Relaxed structures: CdZnO2

The crystal structure of CdZnO2 was changed from P-4m2 to R-3m or P3m1. The composition was held, and the atoms and the lattice relaxed within each structure's symmetry.

CdZnO2 (R-3m), relaxed in PBE (Quantum ESPRESSO):
{"group": "R-3m", "cell": {"a": 3.207, "c": 15.937}, "sites": [["Cd", "3a", 0, 0, 0], ["O", "6c", 0, 0, 0.2407], ["Zn", "3b", 0, 0, 0.5]]}
